Relaxed structures: Ba2ZnAl7

In Ba2ZnAl7, every Zn atom was replaced by Mg, Cu or Ga. Each began in the structure of Ba2ZnAl7, and the atoms and the lattice relaxed within its symmetry.

Ba2ZnAl7 (P-4m2), relaxed in LDA (VASP):
{"group": "P-4m2", "cell": {"a": 4.443, "c": 11.187}, "sites": [["Al", "1b", 0.5, 0.5, 0], ["Al", "1c", 0.5, 0.5, 0.5], ["Al", "1d", 0, 0, 0.5], ["Al", "2g", 0, 0.5, 0.6353], ["Al", "2g", 0, 0.5, 0.8721], ["Ba", "2g", 0, 0.5, 0.2481], ["Zn", "1a", 0, 0, 0]]}

Ba2ZnAl7 (P-4m2), relaxed in OFR2 (VASP):
{"group": "P-4m2", "cell": {"a": 4.502, "c": 11.272}, "sites": [["Al", "1b", 0.5, 0.5, 0], ["Al", "1c", 0.5, 0.5, 0.5], ["Al", "1d", 0, 0, 0.5], ["Al", "2g", 0, 0.5, 0.634], ["Al", "2g", 0, 0.5, 0.8723], ["Ba", "2g", 0, 0.5, 0.248], ["Zn", "1a", 0, 0, 0]]}

Ba2ZnAl7 (P-4m2), relaxed in revTPSS (VASP):
{"group": "P-4m2", "cell": {"a": 4.486, "c": 11.272}, "sites": [["Al", "1b", 0.5, 0.5, 0], ["Al", "1c", 0.5, 0.5, 0.5], ["Al", "1d", 0, 0, 0.5], ["Al", "2g", 0, 0.5, 0.6348], ["Al", "2g", 0, 0.5, 0.8717], ["Ba", "2g", 0, 0.5, 0.2484], ["Zn", "1a", 0, 0, 0]]}

Ba2ZnAl7 (P-4m2), relaxed in HSE03 (our DFT code):
{"group": "P-4m2", "cell": {"a": 4.53, "c": 11.378}, "sites": [["Al", "1b", 0.5, 0.5, 0], ["Al", "1c", 0.5, 0.5, 0.5], ["Al", "1d", 0, 0, 0.5], ["Al", "2g", 0, 0.5, 0.6337], ["Al", "2g", 0, 0.5, 0.8705], ["Ba", "2g", 0, 0.5, 0.2494], ["Zn", "1a", 0, 0, 0]]}

Ba2ZnAl7 (P-4m2), relaxed in HSE06 (our DFT code):
{"group": "P-4m2", "cell": {"a": 4.525, "c": 11.376}, "sites": [["Al", "1b", 0.5, 0.5, 0], ["Al", "1c", 0.5, 0.5, 0.5], ["Al", "1d", 0, 0, 0.5], ["Al", "2g", 0, 0.5, 0.6337], ["Al", "2g", 0, 0.5, 0.8704], ["Ba", "2g", 0, 0.5, 0.2494], ["Zn", "1a", 0, 0, 0]]}

Ba2MgAl7 (P-4m2), relaxed in LDA (VASP):
{"group": "P-4m2", "cell": {"a": 4.504, "c": 11.374}, "sites": [["Al", "1b", 0.5, 0.5, 0], ["Al", "1c", 0.5, 0.5, 0.5], ["Al", "1d", 0, 0, 0.5], ["Al", "2g", 0, 0.5, 0.6301], ["Al", "2g", 0, 0.5, 0.8614], ["Ba", "2g", 0, 0.5, 0.2579], ["Mg", "1a", 0, 0, 0]]}

Ba2MgAl7 (P-4m2), relaxed in OFR2 (VASP):
{"group": "P-4m2", "cell": {"a": 4.557, "c": 11.474}, "sites": [["Al", "1b", 0.5, 0.5, 0], ["Al", "1c", 0.5, 0.5, 0.5], ["Al", "1d", 0, 0, 0.5], ["Al", "2g", 0, 0.5, 0.6293], ["Al", "2g", 0, 0.5, 0.8619], ["Ba", "2g", 0, 0.5, 0.2578], ["Mg", "1a", 0, 0, 0]]}

Ba2MgAl7 (P-4m2), relaxed in revTPSS (VASP):
{"group": "P-4m2", "cell": {"a": 4.551, "c": 11.467}, "sites": [["Al", "1b", 0.5, 0.5, 0], ["Al", "1c", 0.5, 0.5, 0.5], ["Al", "1d", 0, 0, 0.5], ["Al", "2g", 0, 0.5, 0.6296], ["Al", "2g", 0, 0.5, 0.8611], ["Ba", "2g", 0, 0.5, 0.2583], ["Mg", "1a", 0, 0, 0]]}

Ba2MgAl7 (P-4m2), relaxed in HSE03 (our DFT code):
{"group": "P-4m2", "cell": {"a": 4.584, "c": 11.54}, "sites": [["Al", "1b", 0.5, 0.5, 0], ["Al", "1c", 0.5, 0.5, 0.5], ["Al", "1d", 0, 0, 0.5], ["Al", "2g", 0, 0.5, 0.6293], ["Al", "2g", 0, 0.5, 0.8615], ["Ba", "2g", 0, 0.5, 0.2583], ["Mg", "1a", 0, 0, 0]]}

Ba2CuAl7 (P-4m2), relaxed in PBEsol (our DFT code):
{"group": "P-4m2", "cell": {"a": 4.47, "c": 11.13}, "sites": [["Al", "1b", 0.5, 0.5, 0], ["Al", "1c", 0.5, 0.5, 0.5], ["Al", "1d", 0, 0, 0.5], ["Al", "2g", 0, 0.5, 0.6371], ["Al", "2g", 0, 0.5, 0.8801], ["Ba", "2g", 0, 0.5, 0.2459], ["Cu", "1a", 0, 0, 0]]}

Ba2CuAl7 (P-4m2), relaxed in LDA (VASP):
{"group": "P-4m2", "cell": {"a": 4.439, "c": 11.033}, "sites": [["Al", "1b", 0.5, 0.5, 0], ["Al", "1c", 0.5, 0.5, 0.5], ["Al", "1d", 0, 0, 0.5], ["Al", "2g", 0, 0.5, 0.6374], ["Al", "2g", 0, 0.5, 0.8806], ["Ba", "2g", 0, 0.5, 0.2456], ["Cu", "1a", 0, 0, 0]]}

Ba2CuAl7 (P-4m2), relaxed in OFR2 (VASP):
{"group": "P-4m2", "cell": {"a": 4.489, "c": 11.149}, "sites": [["Al", "1b", 0.5, 0.5, 0], ["Al", "1c", 0.5, 0.5, 0.5], ["Al", "1d", 0, 0, 0.5], ["Al", "2g", 0, 0.5, 0.6359], ["Al", "2g", 0, 0.5, 0.8804], ["Ba", "2g", 0, 0.5, 0.2456], ["Cu", "1a", 0, 0, 0]]}

Ba2CuAl7 (P-4m2), relaxed in revTPSS (VASP):
{"group": "P-4m2", "cell": {"a": 4.484, "c": 11.121}, "sites": [["Al", "1b", 0.5, 0.5, 0], ["Al", "1c", 0.5, 0.5, 0.5], ["Al", "1d", 0, 0, 0.5], ["Al", "2g", 0, 0.5, 0.6367], ["Al", "2g", 0, 0.5, 0.8801], ["Ba", "2g", 0, 0.5, 0.2459], ["Cu", "1a", 0, 0, 0]]}

Ba2CuAl7 (P-4m2), relaxed in HSE03 (our DFT code):
{"group": "P-4m2", "cell": {"a": 4.527, "c": 11.218}, "sites": [["Al", "1b", 0.5, 0.5, 0], ["Al", "1c", 0.5, 0.5, 0.5], ["Al", "1d", 0, 0, 0.5], ["Al", "2g", 0, 0.5, 0.6357], ["Al", "2g", 0, 0.5, 0.8794], ["Ba", "2g", 0, 0.5, 0.2468], ["Cu", "1a", 0, 0, 0]]}

Ba2CuAl7 (P-4m2), relaxed in HSE06 (our DFT code):
{"group": "P-4m2", "cell": {"a": 4.522, "c": 11.222}, "sites": [["Al", "1b", 0.5, 0.5, 0], ["Al", "1c", 0.5, 0.5, 0.5], ["Al", "1d", 0, 0, 0.5], ["Al", "2g", 0, 0.5, 0.6358], ["Al", "2g", 0, 0.5, 0.8793], ["Ba", "2g", 0, 0.5, 0.2468], ["Cu", "1a", 0, 0, 0]]}

Ba2GaAl7 (P-4m2), relaxed in PBEsol (our DFT code):
{"group": "P-4m2", "cell": {"a": 4.516, "c": 11.16}, "sites": [["Al", "1b", 0.5, 0.5, 0], ["Al", "1c", 0.5, 0.5, 0.5], ["Al", "1d", 0, 0, 0.5], ["Al", "2g", 0, 0.5, 0.6329], ["Al", "2g", 0, 0.5, 0.8713], ["Ba", "2g", 0, 0.5, 0.2474], ["Ga", "1a", 0, 0, 0]]}

Ba2GaAl7 (P-4m2), relaxed in LDA (VASP):
{"group": "P-4m2", "cell": {"a": 4.48, "c": 11.076}, "sites": [["Al", "1b", 0.5, 0.5, 0], ["Al", "1c", 0.5, 0.5, 0.5], ["Al", "1d", 0, 0, 0.5], ["Al", "2g", 0, 0.5, 0.6332], ["Al", "2g", 0, 0.5, 0.8715], ["Ba", "2g", 0, 0.5, 0.247], ["Ga", "1a", 0, 0, 0]]}

Ba2GaAl7 (P-4m2), relaxed in OFR2 (VASP):
{"group": "P-4m2", "cell": {"a": 4.535, "c": 11.164}, "sites": [["Al", "1b", 0.5, 0.5, 0], ["Al", "1c", 0.5, 0.5, 0.5], ["Al", "1d", 0, 0, 0.5], ["Al", "2g", 0, 0.5, 0.6326], ["Al", "2g", 0, 0.5, 0.8722], ["Ba", "2g", 0, 0.5, 0.2467], ["Ga", "1a", 0, 0, 0]]}

Ba2GaAl7 (P-4m2), relaxed in revTPSS (VASP):
{"group": "P-4m2", "cell": {"a": 4.523, "c": 11.158}, "sites": [["Al", "1b", 0.5, 0.5, 0], ["Al", "1c", 0.5, 0.5, 0.5], ["Al", "1d", 0, 0, 0.5], ["Al", "2g", 0, 0.5, 0.6328], ["Al", "2g", 0, 0.5, 0.8714], ["Ba", "2g", 0, 0.5, 0.2473], ["Ga", "1a", 0, 0, 0]]}

Ba2GaAl7 (P-4m2), relaxed in HSE03 (our DFT code):
{"group": "P-4m2", "cell": {"a": 4.56, "c": 11.255}, "sites": [["Al", "1b", 0.5, 0.5, 0], ["Al", "1c", 0.5, 0.5, 0.5], ["Al", "1d", 0, 0, 0.5], ["Al", "2g", 0, 0.5, 0.6323], ["Al", "2g", 0, 0.5, 0.8711], ["Ba", "2g", 0, 0.5, 0.2475], ["Ga", "1a", 0, 0, 0]]}

Ba2GaAl7 (P-4m2), relaxed in HSE06 (our DFT code):
{"group": "P-4m2", "cell": {"a": 4.555, "c": 11.251}, "sites": [["Al", "1b", 0.5, 0.5, 0], ["Al", "1c", 0.5, 0.5, 0.5], ["Al", "1d", 0, 0, 0.5], ["Al", "2g", 0, 0.5, 0.6324], ["Al", "2g", 0, 0.5, 0.8711], ["Ba", "2g", 0, 0.5, 0.2474], ["Ga", "1a", 0, 0, 0]]}

Ba2MgAl7 (P-4m2), held on the lattice of Ba2ZnAl7, relaxed in r2SCAN (our DFT code):
{"group": "P-4m2", "cell": {"a": 4.536, "c": 11.359}, "sites": [["Al", "1b", 0.5, 0.5, 0], ["Al", "1c", 0.5, 0.5, 0.5], ["Al", "1d", 0, 0, 0.5], ["Al", "2g", 0, 0.5, 0.6293], ["Al", "2g", 0, 0.5, 0.8621], ["Ba", "2g", 0, 0.5, 0.2573], ["Mg", "1a", 0, 0, 0]]}

Ba2MgAl7 (P-4m2), held on the lattice of Ba2ZnAl7, relaxed in PBEsol (our DFT code):
{"group": "P-4m2", "cell": {"a": 4.48, "c": 11.271}, "sites": [["Al", "1b", 0.5, 0.5, 0], ["Al", "1c", 0.5, 0.5, 0.5], ["Al", "1d", 0, 0, 0.5], ["Al", "2g", 0, 0.5, 0.6305], ["Al", "2g", 0, 0.5, 0.8614], ["Ba", "2g", 0, 0.5, 0.2574], ["Mg", "1a", 0, 0, 0]]}

Ba2MgAl7 (P-4m2), held on the lattice of Ba2ZnAl7, relaxed in LDA (VASP):
{"group": "P-4m2", "cell": {"a": 4.443, "c": 11.187}, "sites": [["Al", "1b", 0.5, 0.5, 0], ["Al", "1c", 0.5, 0.5, 0.5], ["Al", "1d", 0, 0, 0.5], ["Al", "2g", 0, 0.5, 0.6308], ["Al", "2g", 0, 0.5, 0.8616], ["Ba", "2g", 0, 0.5, 0.2572], ["Mg", "1a", 0, 0, 0]]}

Ba2MgAl7 (P-4m2), held on the lattice of Ba2ZnAl7, relaxed in OFR2 (VASP):
{"group": "P-4m2", "cell": {"a": 4.502, "c": 11.272}, "sites": [["Al", "1b", 0.5, 0.5, 0], ["Al", "1c", 0.5, 0.5, 0.5], ["Al", "1d", 0, 0, 0.5], ["Al", "2g", 0, 0.5, 0.6297], ["Al", "2g", 0, 0.5, 0.8619], ["Ba", "2g", 0, 0.5, 0.2573], ["Mg", "1a", 0, 0, 0]]}

Ba2MgAl7 (P-4m2), held on the lattice of Ba2ZnAl7, relaxed in revTPSS (VASP):
{"group": "P-4m2", "cell": {"a": 4.486, "c": 11.272}, "sites": [["Al", "1b", 0.5, 0.5, 0], ["Al", "1c", 0.5, 0.5, 0.5], ["Al", "1d", 0, 0, 0.5], ["Al", "2g", 0, 0.5, 0.6303], ["Al", "2g", 0, 0.5, 0.8613], ["Ba", "2g", 0, 0.5, 0.2575], ["Mg", "1a", 0, 0, 0]]}

Ba2MgAl7 (P-4m2), held on the lattice of Ba2ZnAl7, relaxed in HSE03 (our DFT code):
{"group": "P-4m2", "cell": {"a": 4.531, "c": 11.377}, "sites": [["Al", "1b", 0.5, 0.5, 0], ["Al", "1c", 0.5, 0.5, 0.5], ["Al", "1d", 0, 0, 0.5], ["Al", "2g", 0, 0.5, 0.6299], ["Al", "2g", 0, 0.5, 0.8617], ["Ba", "2g", 0, 0.5, 0.2577], ["Mg", "1a", 0, 0, 0]]}

Ba2MgAl7 (P-4m2), held on the lattice of Ba2ZnAl7, relaxed in HSE06 (our DFT code):
{"group": "P-4m2", "cell": {"a": 4.525, "c": 11.378}, "sites": [["Al", "1b", 0.5, 0.5, 0], ["Al", "1c", 0.5, 0.5, 0.5], ["Al", "1d", 0, 0, 0.5], ["Al", "2g", 0, 0.5, 0.6301], ["Al", "2g", 0, 0.5, 0.8616], ["Ba", "2g", 0, 0.5, 0.2577], ["Mg", "1a", 0, 0, 0]]}
